Relaxed structures from a DFT study of interstitial Mo in GaSb (F-43m)

They can include metastable forms and reference structures, such as a clean host or a free molecule. Learned potentials proposed many of the starting structures, and made any amorphous part.

A periodic cell (Ga27MoSb27), relaxed in r2SCAN+rVV10:
55
Lattice="9.157 0 -9.157 0 9.157 -9.157 9.157 9.157 0" pbc="T T T"
Sb 10.63 10.772 -16.776
Sb 13.72 13.795 -16.757
Sb 16.745 16.88 -16.769
Ga 12.128 9.298 -15.169
Ga 15.25 12.271 -15.228
Ga 9.042 6.256 -15.127
Sb 10.628 7.75 -13.655
Sb 7.604 10.759 -13.706
Sb 13.738 10.765 -13.675
Sb 10.684 13.739 -13.723
Sb 13.764 16.81 -13.722
Sb 16.749 13.776 -13.648
Ga 3.103 9.152 -12.183
Ga 9.143 15.244 -12.204
Ga 6.075 6.13 -12.071
Ga 12.11 6.245 -12.082
Ga 9.125 9.282 -12.136
Ga 12.258 12.314 -12.089
Sb 17.191 10.331 -11.055
Sb 4.55 10.741 -10.654
Sb 10.782 16.684 -10.685
Sb 10.614 4.622 -10.632
Sb 7.609 7.723 -10.643
Sb 13.739 7.718 -10.622
Sb 10.689 10.766 -10.624
Sb 7.61 13.767 -10.645
Sb 13.975 13.582 -10.446
Ga 15.723 11.787 -9.581
Ga 12.19 3.116 -9.13
Ga 9.04 6.131 -9.107
Ga 15.257 6.147 -9.128
Ga 0.148 9.049 -9.113
Ga 6.077 9.221 -9.125
Ga 12.247 9.29 -9.076
Ga 9.157 12.266 -9.104
Ga 3.019 6.119 -9.012
Sb 7.411 4.441 -7.834
Sb 13.961 10.924 -7.824
Sb 10.681 7.658 -7.642
Sb 4.498 7.791 -7.564
Sb 7.605 10.741 -7.6
Mo 4.478 4.65 -7.533
Sb 10.528 13.849 -7.482
Ga 6.056 0.137 -6.108
Ga 3.006 3.149 -6.063
Ga 9.047 3.156 -6.128
Ga 5.938 6.126 -6.069
Ga 12.185 6.155 -6.067
Ga 9.123 9.149 -6.147
Sb 7.613 7.532 -4.677
Sb 10.777 10.626 -4.678
Sb 4.445 4.665 -4.415
Ga 0.169 3.091 -3.203
Ga 6.081 9.069 -3.167
Ga 6.074 3.106 -3.028

A periodic cell (Ga27MoSb27, charge -1, atomic moments summing to 0.7 μB), relaxed in r2SCAN+rVV10:
55
Lattice="9.157 0 -9.157 0 9.157 -9.157 9.157 9.157 0" pbc="T T T"
Mo 15.368 15.373 -18.226
Sb 13.696 13.849 -16.905
Sb 10.671 10.744 -16.811
Sb 16.883 16.908 -16.705
Ga 12.186 9.204 -15.296
Ga 15.043 12.206 -15.269
Ga 9.254 6.261 -15.172
Sb 7.623 10.739 -13.762
Sb 10.664 13.79 -13.772
Sb 16.721 13.781 -13.81
Sb 13.687 16.851 -13.799
Sb 10.761 7.714 -13.67
Sb 13.683 10.657 -13.687
Ga 18.241 12.227 -12.28
Ga 15.207 15.323 -12.268
Ga 15.205 9.098 -12.205
Ga 9.138 9.206 -12.241
Ga 12.181 12.246 -12.245
Sb 4.523 10.741 -10.755
Sb 10.624 4.585 -10.741
Sb 13.74 7.495 -10.702
Sb 7.595 7.673 -10.738
Sb 10.746 10.656 -10.737
Sb 16.738 10.691 -10.739
Sb 7.535 13.837 -10.73
Sb 13.707 13.786 -10.726
Sb 10.635 16.846 -10.749
Ga 9.161 12.2 -9.372
Ga 9.166 0.077 -9.186
Ga 12.184 3.093 -9.186
Ga 9.117 6.13 -9.211
Ga 12.233 9.09 -9.226
Ga 6.035 9.194 -9.233
Ga 15.222 12.226 -9.21
Ga 12.158 15.314 -9.225
Sb 7.587 4.604 -7.683
Sb 4.53 7.666 -7.679
Sb 10.625 7.676 -7.684
Sb 13.69 10.694 -7.695
Sb 7.553 10.757 -7.716
Ga 7.527 13.785 -7.715
Sb 10.614 13.78 -7.705
Ga 6.059 6.13 -6.152
Ga 12.16 6.147 -6.158
Ga 9.084 9.22 -6.189
Ga 12.147 12.227 -6.19
Ga 6.088 0.081 -6.116
Ga 9.137 3.101 -6.138
Sb 4.532 4.58 -4.647
Sb 7.593 7.675 -4.646
Sb 10.622 10.717 -4.65
Ga 6.095 3.092 -3.093
Ga 3.038 6.081 -3.08
Ga 9.116 6.138 -3.114
Ga 12.162 9.203 -3.115

A periodic cell (Ga64MoSb64, charge +2, atomic moments summing to 1.6 μB), relaxed in r2SCAN+rVV10:
129
Lattice="-12.2093 0 12.2093 0 12.2093 12.2093 -12.2093 12.2093 0" pbc="T T T"
Ga -0.014 0.021 0.017
Ga -3.035 3.04 0.018
Ga -6.072 6.081 0.008
Ga -3.036 0.021 3.039
Ga -0.012 3.042 3.04
Ga -6.095 3.068 3.047
Ga -9.154 6.115 3.061
Ga -3.053 6.1 3.057
Ga -12.208 9.17 3.056
Ga -6.108 9.159 3.061
Ga -9.167 12.213 3.059
Sb -4.579 4.585 4.582
Sb -7.63 7.635 4.583
Sb -10.681 10.684 4.583
Sb -13.733 13.741 4.582
Ga -6.055 0.057 6.059
Ga -9.153 3.075 6.108
Ga -3.042 3.07 6.099
Ga -12.202 6.114 6.108
Ga -6.104 6.111 6.105
Ga -15.255 9.193 6.082
Ga -9.155 9.161 6.107
Ga -3.059 9.16 6.11
Ga -12.206 12.214 6.098
Ga -6.106 12.207 6.108
Sb -7.63 4.593 7.633
Sb -10.678 7.635 7.631
Sb -4.582 7.635 7.631
Sb -13.729 10.687 7.636
Sb -7.63 10.684 7.631
Sb -10.675 13.736 7.632
Sb -16.777 13.763 7.638
Sb -13.734 16.803 7.638
Ga -18.321 9.228 9.145
Ga -15.265 12.213 9.143
Ga -12.231 15.239 9.135
Ga -9.202 0.055 9.205
Ga -12.213 3.067 9.169
Ga -6.106 3.074 9.156
Ga -15.253 6.079 9.189
Ga -9.157 6.112 9.159
Ga -3.059 6.117 9.157
Ga -12.201 9.159 9.154
Ga -6.105 9.161 9.156
Ga -9.154 12.206 9.157
Ga -3.055 12.213 9.169
Ga -9.233 18.263 9.253
Sb -10.681 4.587 10.684
Sb -13.729 7.637 10.681
Sb -7.629 7.635 10.68
Sb -16.781 10.685 10.691
Sb -10.683 10.687 10.685
Sb -4.581 10.684 10.683
Sb -13.745 13.729 10.688
Sb -7.629 13.737 10.676
Sb -19.832 13.762 10.693
Sb -10.735 16.729 10.734
Sb -16.784 16.796 10.687
Sb -13.736 19.846 10.68
Ga -9.166 3.068 12.216
Ga -12.207 6.102 12.211
Ga -6.106 6.115 12.205
Ga -15.255 9.144 12.215
Ga -21.39 9.193 12.216
Ga -9.152 9.16 12.204
Ga -3.052 9.172 12.212
Ga -18.327 12.213 12.208
Ga -12.207 12.211 12.208
Ga -6.096 12.214 12.209
Ga -9.133 15.242 12.232
Ga -15.265 15.269 12.208
Ga -12.221 18.34 12.224
Sb -13.734 4.584 13.738
Sb -16.789 7.638 13.742
Sb -10.674 7.636 13.733
Sb -19.836 10.688 13.741
Sb -13.738 10.69 13.733
Sb -7.631 10.683 13.734
Sb -22.888 13.74 13.738
Sb -16.783 13.729 13.727
Sb -10.687 13.731 13.745
Sb -4.58 13.74 13.737
Sb -19.837 16.801 13.736
Sb -13.734 16.787 13.734
Sb -7.633 16.8 13.739
Sb -16.793 19.845 13.736
Sb -10.678 19.845 13.741
Sb -13.733 22.896 13.737
Ga -12.223 9.139 15.246
Ga -18.338 15.238 15.238
Ga -15.245 18.34 15.247
Ga -9.18 6.085 15.267
Ga -6.086 9.186 15.271
Ga -15.264 12.21 15.265
Ga -9.137 12.218 15.261
Ga -12.206 15.271 15.267
Sb -16.735 16.727 16.732
Sb -13.739 7.637 16.793
Sb -16.786 10.687 16.788
Sb -10.709 10.697 16.761
Sb -19.84 13.736 16.796
Sb -13.726 13.73 16.784
Sb -7.634 13.763 16.781
Sb -22.907 16.776 16.775
Sb -10.684 16.796 16.787
Sb -19.832 19.827 16.805
Sb -13.731 19.844 16.793
Sb -16.77 22.919 16.774
Ga -18.21 18.259 18.239
Ga -12.21 6.086 18.29
Ga -9.16 9.267 18.315
Ga -12.209 12.218 18.333
Ga -15.239 15.24 18.338
Ga -21.383 15.276 18.299
Sb -13.738 10.686 19.839
Sb -16.796 13.737 19.842
Sb -10.689 13.763 19.836
Sb -19.842 16.833 19.837
Sb -13.732 16.796 19.837
Sb -22.884 19.829 19.848
Sb -16.766 19.824 19.826
Mo -19.843 19.86 19.838
Sb -19.841 23.02 19.837
Ga -12.205 9.188 21.387
Ga -18.298 15.281 21.383
Sb -13.734 13.74 22.89
Sb -16.768 16.772 22.911
Sb -19.854 19.825 22.912
Sb -22.907 22.92 22.91

A periodic cell (Ga64MoSb64), relaxed in r2SCAN+rVV10:
129
Lattice="-12.2093 0 12.2093 0 12.2093 12.2093 -12.2093 12.2093 0" pbc="T T T"
Ga -0.013 0.017 0.013
Ga -3.047 3.052 0.007
Ga -9.179 9.18 0.005
Ga -3.042 0.015 3.043
Ga -0.006 3.05 3.047
Ga -6.106 3.058 3.054
Ga -9.156 6.105 3.051
Ga -3.056 6.107 3.056
Ga -12.208 9.156 3.055
Ga -6.105 9.157 3.051
Ga -9.157 12.21 3.058
Sb -4.58 4.581 4.581
Sb -7.631 7.632 4.578
Sb -10.682 10.68 4.581
Sb -13.733 13.739 4.585
Ga -6.091 0.005 6.091
Ga -9.157 3.053 6.106
Ga -3.053 3.058 6.107
Ga -12.213 6.106 6.108
Ga -6.106 6.108 6.107
Ga -9.156 9.156 6.108
Ga -3.05 9.157 6.106
Ga -12.207 12.208 6.106
Ga -6.104 12.212 6.107
Sb -7.631 4.58 7.632
Sb -10.686 7.632 7.632
Sb -4.577 7.632 7.631
Sb -13.736 10.683 7.629
Sb -7.63 10.686 7.631
Sb -16.786 13.737 7.63
Sb -10.681 13.737 7.628
Sb -13.731 16.79 7.629
Ga -9.178 0.008 9.177
Ga -12.21 3.059 9.156
Ga -6.106 3.053 9.157
Ga -9.157 6.108 9.157
Ga -3.05 6.106 9.156
Ga -18.32 9.163 9.156
Ga -12.213 9.157 9.157
Ga -6.107 9.157 9.157
Ga -0.004 9.182 9.18
Ga -15.264 12.207 9.153
Ga -9.156 12.212 9.157
Ga -3.057 12.21 9.158
Ga -12.21 15.259 9.154
Ga -9.166 18.313 9.167
Sb -10.681 4.581 10.682
Sb -13.737 7.629 10.682
Sb -7.631 7.632 10.686
Sb -16.795 10.672 10.674
Sb -10.681 10.68 10.681
Sb -4.579 10.68 10.682
Sb -19.841 13.737 10.686
Sb -13.735 13.732 10.685
Sb -7.628 13.737 10.683
Sb -16.788 16.79 10.683
Sb -10.682 16.788 10.683
Sb -13.734 19.841 10.685
Ga -9.155 3.059 12.21
Ga -18.305 6.098 12.205
Ga -12.208 6.107 12.207
Ga -6.106 6.107 12.213
Ga -15.263 9.152 12.208
Ga -9.156 9.157 12.213
Ga -3.054 9.156 12.208
Ga -18.314 12.207 12.208
Ga -12.208 12.205 12.208
Ga -6.104 12.209 12.207
Ga -15.262 15.262 12.207
Ga -9.153 15.259 12.211
Ga -12.211 18.314 12.212
Sb -13.735 4.586 13.736
Sb -16.788 7.63 13.734
Sb -10.682 7.628 13.737
Sb -19.841 10.687 13.738
Sb -13.735 10.681 13.735
Sb -7.627 10.684 13.735
Sb -22.887 13.739 13.738
Sb -16.782 13.733 13.735
Sb -10.685 13.732 13.735
Sb -4.583 13.74 13.734
Sb -19.842 16.791 13.74
Sb -13.736 16.782 13.738
Sb -7.629 16.79 13.732
Sb -16.786 19.842 13.736
Sb -10.685 19.84 13.736
Sb -13.736 22.889 13.737
Ga -12.209 9.152 15.262
Ga -15.262 12.205 15.263
Ga -9.152 12.207 15.264
Ga -18.317 15.257 15.258
Ga -12.206 15.261 15.263
Ga -21.377 18.307 15.272
Ga -15.26 18.316 15.261
Ga -18.294 21.387 15.265
Sb -13.735 7.629 16.788
Sb -16.789 10.681 16.79
Sb -10.675 10.673 16.793
Sb -19.841 13.738 16.791
Sb -13.734 13.733 16.783
Sb -7.63 13.738 16.786
Sb -22.903 16.784 16.782
Sb -16.783 16.78 16.784
Sb -10.684 16.791 16.789
Sb -19.82 19.837 16.76
Sb -13.735 19.841 16.787
Sb -16.775 22.913 16.777
Ga -9.155 9.162 18.318
Ga -12.207 12.207 18.315
Ga -21.38 15.271 18.303
Ga -15.257 15.257 18.317
Ga -24.413 18.309 18.307
Ga -18.298 18.302 18.301
Ga -15.264 21.385 18.296
Sb -13.738 10.688 19.841
Sb -16.788 13.739 19.843
Sb -10.687 13.739 19.84
Sb -19.833 16.766 19.837
Sb -13.74 16.79 19.843
Sb -16.759 19.836 19.823
Mo -19.844 19.869 19.848
Sb -19.846 22.943 19.843
Sb -22.929 19.847 19.858
Ga -18.3 15.268 21.383
Ga -15.27 18.307 21.378
Sb -13.738 13.74 22.888
Sb -16.781 16.785 22.902
Sb -19.857 19.844 22.931
Sb -22.907 22.913 22.91

A periodic cell (Ga64MoSb64, charge +1, atomic moments summing to 0.8 μB), relaxed in r2SCAN+rVV10:
129
Lattice="-12.2093 0 12.2093 0 12.2093 12.2093 -12.2093 12.2093 0" pbc="T T T"
Ga -0.015 0.029 0.017
Ga -9.188 9.191 0.007
Ga -3.034 0.032 3.037
Ga -6.102 3.069 3.046
Ga -9.158 6.115 3.058
Ga -3.056 6.106 3.056
Ga -12.212 9.164 3.053
Ga -6.109 9.162 3.058
Ga -9.164 12.219 3.063
Sb -4.579 4.584 4.58
Sb -7.631 7.636 4.582
Sb -10.684 10.685 4.579
Sb -13.728 13.75 4.583
Ga -6.067 0.041 6.068
Ga -9.156 3.068 6.108
Ga -3.045 3.07 6.103
Ga -12.207 6.112 6.106
Ga -6.104 6.111 6.105
Ga -15.256 9.19 6.075
Ga -9.157 9.163 6.106
Ga -3.057 9.162 6.109
Ga -12.203 12.218 6.101
Ga -6.106 12.212 6.108
Sb -7.631 4.59 7.631
Sb -10.68 7.635 7.63
Sb -4.582 7.636 7.632
Sb -13.731 10.688 7.63
Sb -7.631 10.686 7.632
Sb -10.67 13.745 7.628
Sb -16.781 13.757 7.634
Sb -13.734 16.804 7.634
Ga -18.33 9.19 9.145
Ga -15.276 12.202 9.144
Ga -12.238 15.236 9.139
Ga -9.192 0.044 9.192
Ga -12.216 3.07 9.162
Ga -6.107 3.068 9.156
Ga -15.264 6.103 9.177
Ga -9.159 6.111 9.159
Ga -3.057 6.116 9.159
Ga -12.204 9.162 9.154
Ga -6.106 9.162 9.158
Ga -0.007 9.191 9.188
Ga -9.155 12.212 9.157
Ga -3.062 12.218 9.165
Ga -9.254 18.296 9.253
Sb -10.684 4.585 10.685
Sb -13.729 7.638 10.681
Sb -7.63 7.634 10.681
Sb -16.792 10.664 10.682
Sb -10.683 10.689 10.684
Sb -4.579 10.684 10.685
Sb -13.753 13.721 10.685
Sb -7.627 13.745 10.671
Sb -19.837 13.757 10.693
Sb -10.724 16.717 10.723
Sb -16.786 16.794 10.685
Sb -13.736 19.844 10.685
Ga -15.255 3.058 12.216
Ga -9.161 3.07 12.217
Ga -18.299 6.105 12.209
Ga -12.208 6.107 12.21
Ga -6.105 6.113 12.207
Ga -15.256 9.146 12.216
Ga -9.153 9.162 12.205
Ga -3.052 9.164 12.212
Ga -18.325 12.204 12.202
Ga -12.209 12.211 12.21
Ga -6.1 12.218 12.204
Ga -9.138 15.237 12.238
Ga -15.266 15.264 12.208
Ga -12.214 18.323 12.215
Sb -13.736 4.587 13.736
Sb -16.791 7.637 13.742
Sb -10.68 7.637 13.73
Sb -19.843 10.69 13.742
Sb -13.735 10.686 13.735
Sb -7.629 10.688 13.731
Sb -22.889 13.747 13.741
Sb -16.786 13.723 13.723
Sb -4.581 13.747 13.731
Sb -19.839 16.803 13.74
Sb -13.733 16.783 13.734
Sb -7.633 16.803 13.735
Sb -16.786 19.843 13.736
Sb -10.685 19.844 13.737
Sb -13.735 22.898 13.736
Sb -10.685 13.722 13.753
Ga -18.331 15.239 15.237
Ga -12.213 3.06 15.257
Ga -9.175 6.104 15.266
Ga -12.215 9.145 15.256
Ga -6.073 9.191 15.258
Ga -15.262 12.209 15.263
Ga -9.144 12.202 15.275
Ga -12.207 15.264 15.267
Ga -15.254 18.321 15.254
Sb -16.747 16.721 16.749
Sb -13.742 7.637 16.791
Sb -16.788 10.689 16.789
Sb -10.68 10.663 16.791
Sb -19.843 13.746 16.802
Sb -13.721 13.721 16.786
Sb -7.633 13.757 16.782
Sb -22.899 16.793 16.784
Sb -10.685 16.794 16.786
Sb -19.798 19.826 16.762
Sb -13.735 19.842 16.787
Sb -16.766 22.926 16.769
Ga -18.217 18.299 18.22
Ga -12.208 6.104 18.299
Ga -9.143 9.188 18.329
Ga -12.2 12.203 18.326
Ga -15.236 15.237 18.332
Ga -21.367 15.302 18.315
Sb -13.741 10.69 19.843
Sb -16.801 13.746 19.845
Sb -10.692 13.757 19.838
Sb -13.739 16.802 19.84
Sb -19.839 16.875 19.841
Sb -16.761 19.827 19.802
Mo -19.843 19.88 19.843
Sb -19.84 23.001 19.84
Sb -22.918 19.827 19.882
Ga -18.312 15.303 21.371
Sb -13.74 13.746 22.89
Sb -16.781 16.794 22.903
Sb -19.883 19.826 22.919
Sb -22.909 22.925 22.91

A periodic cell (Ga64MoSb64, charge +2, atomic moments summing to 1.6 μB), relaxed in r2SCAN+rVV10:
129
Lattice="-12.2093 0 12.2093 0 12.2093 12.2093 -12.2093 12.2093 0" pbc="T T T"
Ga -9.149 6.187 3.059
Ga -12.209 9.157 3.063
Ga -15.237 12.188 3.077
Sb -4.581 4.548 4.557
Mo -7.615 4.595 4.592
Sb -7.642 7.759 4.572
Sb -10.695 10.706 4.567
Sb -13.736 13.751 4.576
Ga -12.211 6.143 6.128
Ga -6.117 6.198 6.089
Ga -15.264 9.16 6.117
Ga -18.293 12.22 6.124
Ga -12.217 12.219 6.109
Ga -15.263 15.238 6.133
Ga -9.206 9.214 6.15
Sb -7.65 4.551 7.626
Sb -4.566 7.629 7.639
Sb -10.698 7.66 7.647
Sb -13.734 10.687 7.629
Sb -7.624 10.709 7.638
Sb -10.68 13.738 7.626
Sb -13.732 16.791 7.628
Sb -16.766 13.716 7.653
Ga -6.124 9.157 9.15
Ga -12.221 3.073 9.168
Ga -15.26 6.119 9.159
Ga -9.175 6.138 9.151
Ga -18.3 9.159 9.154
Ga -12.223 9.176 9.175
Ga -21.339 12.193 9.179
Ga -15.242 12.19 9.179
Ga -9.164 12.223 9.165
Ga -18.285 15.239 9.155
Ga -12.206 15.248 9.152
Ga -15.25 18.294 9.167
Sb -10.68 4.585 10.678
Sb -13.735 7.636 10.686
Sb -7.629 7.634 10.685
Sb -16.791 10.686 10.687
Sb -10.68 10.69 10.685
Sb -4.574 10.676 10.668
Sb -13.734 13.741 10.685
Sb -19.841 13.752 10.684
Sb -7.628 13.754 10.683
Sb -16.789 16.793 10.686
Sb -10.682 16.792 10.678
Sb -13.736 19.848 10.681
Ga -12.207 0.007 12.212
Ga -15.247 3.078 12.195
Ga -9.157 3.065 12.213
Ga -18.296 6.142 12.211
Ga -12.21 6.116 12.208
Ga -6.107 6.105 12.212
Ga -21.352 9.164 12.208
Ga -15.247 9.174 12.2
Ga -9.171 9.16 12.211
Ga -3.058 9.156 12.21
Ga -18.309 12.22 12.204
Ga -12.223 12.197 12.197
Ga -6.133 12.181 12.177
Ga -9.185 15.242 12.21
Ga -15.265 15.251 12.212
Ga -12.222 18.296 12.196
Sb -13.74 4.589 13.74
Sb -10.681 7.63 13.736
Sb -16.777 7.66 13.724
Sb -19.849 10.708 13.728
Sb -13.735 10.69 13.74
Sb -7.633 10.686 13.741
Sb -22.897 13.747 13.733
Sb -16.791 13.739 13.738
Sb -10.697 13.722 13.722
Sb -4.524 13.665 13.674
Sb -19.84 16.795 13.736
Sb -13.74 16.793 13.737
Sb -7.611 16.77 13.733
Sb -16.789 19.845 13.735
Sb -10.697 19.84 13.716
Sb -13.729 22.888 13.728
Ga -15.271 6.14 15.245
Ga -18.27 9.214 15.22
Ga -12.207 9.159 15.246
Ga -9.171 12.225 15.247
Ga -12.21 15.243 15.234
Ga -6.015 15.198 15.162
Ga -12.207 3.065 15.262
Ga -9.155 6.107 15.263
Ga -21.365 12.23 15.265
Ga -15.253 12.225 15.256
Ga -18.313 15.267 15.26
Ga -15.267 18.315 15.265
Ga -18.316 21.363 15.264
Sb -13.733 7.636 16.788
Sb -16.779 10.711 16.796
Sb -10.676 10.685 16.784
Sb -19.841 13.751 16.788
Sb -13.736 13.757 16.791
Sb -7.617 13.776 16.788
Sb -22.893 16.795 16.788
Sb -16.79 16.795 16.787
Sb -10.69 16.78 16.801
Sb -19.841 19.846 16.788
Sb -13.74 19.846 16.785
Sb -16.793 22.894 16.788
Ga -12.207 6.106 18.31
Ga -15.263 9.163 18.295
Ga -18.317 12.231 18.312
Ga -12.235 12.188 18.282
Ga -21.369 15.268 18.315
Ga -15.268 15.277 18.315
Ga -18.317 18.316 18.312
Ga -21.364 21.364 18.314
Ga -9.251 15.203 18.382
Sb -13.742 10.68 19.843
Sb -16.787 13.748 19.843
Sb -19.842 16.795 19.839
Sb -13.733 16.796 19.839
Sb -22.893 19.843 19.839
Sb -16.789 19.839 19.838
Sb -19.837 22.896 19.836
Sb -10.733 13.673 19.884
Ga -12.206 9.156 21.361
Ga -15.266 12.217 21.359
Ga -18.314 15.277 21.362
Ga -21.364 18.316 21.362
Sb -13.737 13.736 22.892
Sb -16.791 16.799 22.896
Sb -19.842 19.847 22.889
Sb -22.898 22.892 22.896

A periodic cell (Ga64MoSb64), relaxed in r2SCAN+rVV10:
129
Lattice="-12.2093 0 12.2093 0 12.2093 12.2093 -12.2093 12.2093 0" pbc="T T T"
Ga -6.109 6.046 0.072
Ga -9.149 12.187 3.048
Ga -12.201 15.235 3.036
Ga -3.122 6.049 3.065
Ga -9.169 6.106 3.145
Sb -4.73 4.429 4.427
Sb -7.666 7.728 4.62
Sb -10.699 10.683 4.57
Sb -13.752 13.734 4.561
Mo -7.721 4.652 4.679
Ga -9.183 3.124 6.143
Ga -3.118 3.06 6.055
Ga -6.193 6.114 6.135
Ga -12.23 12.21 6.092
Ga -6.096 12.189 6.1
Ga -9.142 15.238 6.095
Ga -12.201 18.282 6.092
Ga -12.27 6.146 6.164
Ga -9.2 9.206 6.154
Sb -4.532 7.543 7.554
Sb -13.738 10.68 7.629
Sb -16.781 13.723 7.622
Sb -10.662 13.702 7.614
Sb -13.728 16.737 7.595
Sb -10.701 7.647 7.651
Sb -7.614 10.685 7.65
Sb -7.686 4.627 7.753
Ga -6.087 9.058 9.069
Ga -21.312 12.169 9.143
Ga -18.304 15.239 9.14
Ga -12.186 15.224 9.138
Ga -6.086 15.234 9.149
Ga -15.231 18.257 9.141
Ga -9.219 6.154 9.232
Ga -12.222 9.161 9.168
Ga -15.261 12.199 9.159
Ga -9.14 12.208 9.181
Ga -9.137 18.283 9.155
Sb -4.546 10.573 10.584
Sb -10.708 4.56 10.702
Sb -13.738 7.621 10.685
Sb -7.615 7.643 10.696
Sb -16.788 10.673 10.679
Sb -10.679 10.677 10.684
Sb -19.83 13.728 10.678
Sb -13.729 13.727 10.676
Sb -7.611 13.735 10.7
Sb -10.64 16.737 10.682
Sb -16.783 16.77 10.674
Sb -13.702 19.795 10.66
Ga -6.085 12.081 12.09
Ga -12.239 6.085 12.227
Ga -21.304 9.117 12.185
Ga -15.257 9.151 12.205
Ga -9.137 9.176 12.218
Ga -18.311 12.199 12.207
Ga -12.211 12.195 12.203
Ga -21.357 15.249 12.204
Ga -15.256 15.249 12.205
Ga -18.305 18.3 12.202
Ga -12.184 18.255 12.186
Ga -15.228 21.323 12.183
Ga -9.104 15.265 12.281
Sb -4.296 13.453 13.454
Sb -13.758 4.549 13.745
Sb -16.778 7.621 13.729
Sb -10.663 7.611 13.709
Sb -19.827 10.666 13.732
Sb -13.73 10.673 13.736
Sb -7.61 10.696 13.746
Sb -22.878 13.711 13.722
Sb -16.776 13.721 13.728
Sb -10.676 13.719 13.727
Sb -19.831 16.776 13.729
Sb -13.723 16.768 13.734
Sb -10.597 19.748 13.7
Sb -16.768 19.824 13.721
Sb -13.63 22.784 13.708
Sb -7.474 16.635 13.887
Ga -5.773 14.929 14.938
Ga -18.296 9.134 15.248
Ga -12.187 9.131 15.234
Ga -18.296 21.348 15.245
Ga -12.118 21.265 15.249
Ga -15.146 24.29 15.242
Ga -15.257 12.196 15.264
Ga -9.108 12.269 15.278
Ga -18.303 15.243 15.25
Ga -12.191 15.236 15.253
Ga -21.358 18.299 15.254
Ga -15.248 18.297 15.256
Sb -7.474 13.88 16.629
Sb -13.723 7.578 16.744
Sb -16.78 10.665 16.781
Sb -10.641 10.67 16.753
Sb -19.826 13.715 16.777
Sb -13.728 13.727 16.78
Sb -22.88 16.761 16.774
Sb -16.779 16.774 16.78
Sb -10.792 16.825 16.843
Sb -19.824 19.825 16.773
Sb -13.74 19.846 16.779
Sb -16.795 22.901 16.771
Ga -15.228 9.12 18.261
Ga -12.193 12.17 18.264
Ga -6.12 12.269 18.263
Ga -15.252 15.248 18.309
Ga -18.306 18.298 18.307
Ga -21.348 21.35 18.303
Ga -15.267 21.38 18.299
Sb -13.706 10.642 19.804
Sb -16.77 13.711 19.831
Sb -10.607 13.672 19.768
Sb -19.822 16.762 19.832
Sb -22.868 19.806 19.822
Sb -16.761 19.818 19.822
Sb -19.798 22.881 19.8
Sb -13.748 16.769 19.865
Ga -15.231 12.166 21.326
Ga -12.116 15.238 21.275
Ga -24.389 21.332 21.345
Ga -18.283 21.339 21.345
Ga -15.277 18.292 21.394
Sb -13.621 13.681 22.783
Sb -16.791 16.756 22.915
Sb -19.789 19.786 22.886
Sb -22.845 22.848 22.87
Ga -15.126 15.22 24.288
Ga -24.371 24.373 24.39
